Computed properties of La3Ag2NiGaSn2 (Amm2)

This crystal was derived from La3Rh2NiSn3 (P-62m) by replacing Rh by Ag, then replacing 33.3% of the Sn by Ga in an ordered pattern.

We optimised the atoms and lattice with plane-wave r2SCAN, keeping the symmetry. For comparison we relaxed it with the hybrid HSE06, PBEsol and the machine-learned potential SevenNet-l3i5.

Computing times, on virtual CPUs of a shared Intel Xeon server
Method | k-points | One run
r2SCAN | 5×5×8 | 3.4 min on 2 CPUs
PBEsol | 5×5×8 | 2 min on 2 CPUs
r2SCAN (second run) | 5×5×8 | 2.1 min on 2 CPUs
HSE06 | 5×5×8 | 4.3 min on 8 CPUs
SevenNet-l3i5 | n/a | under 1 s on 1 CPU
One run is the wall time to compute the 9-atom cell from scratch, at fixed geometry with those k-points, plus any analysis of its bands, orbitals and charges, which differs between methods.

The properties listed below are for a state with no moment on Ni. HSE06 tends to make a metal's bands too wide and its moments too large, so a GGA is often nearer to measurement. The density of states is a broadened average over interpolated bands, and can be 20% or more from the value at the Fermi level itself.

data_La3Ag2NiGaSn2
_symmetry_space_group_name_H-M 'Amm2'
_symmetry_Int_Tables_number 38
_cell_length_a 4.191
_cell_length_b 13.472
_cell_length_c 7.663
_cell_angle_alpha 90
_cell_angle_beta 90
_cell_angle_gamma 90
loop_
_atom_site_label
_atom_site_fract_x
_atom_site_fract_y
_atom_site_fract_z
Ni1 0 0 0.9878
Ag1 0.5 0.3348 0.0007
Ga1 0.5 0 0.7718
Sn1 0.5 0.1153 0.1145
La1 0 0 0.4108
La2 0 0.3054 0.2996

Formation energy (eV/atom): r2SCAN gives −0.557, HSE06 gives −0.586, PBEsol gives −0.556, SevenNet-l3i5 gives −0.547
Volume per atom (Å³): r2SCAN gives 24.03, HSE06 gives 24.06, PBEsol gives 23.09, SevenNet-l3i5 gives 24.82
Bulk modulus (GPa): SevenNet-l3i5 gives 53
Density of states within 0.4 eV of E_F (states/eV per atom): r2SCAN gives 0.58, HSE06 gives 0.47, PBEsol gives 0.64

It has no band gap in r2SCAN. It has none in HSE06 either.

At 0 K, SevenNet-l3i5 finds no imaginary vibration in a supercell of 18 atoms. Its r2SCAN energy of mixing from La3Ag2NiSn3 and La3Ag2NiGa3 in the P-62m structure is −3 meV/atom.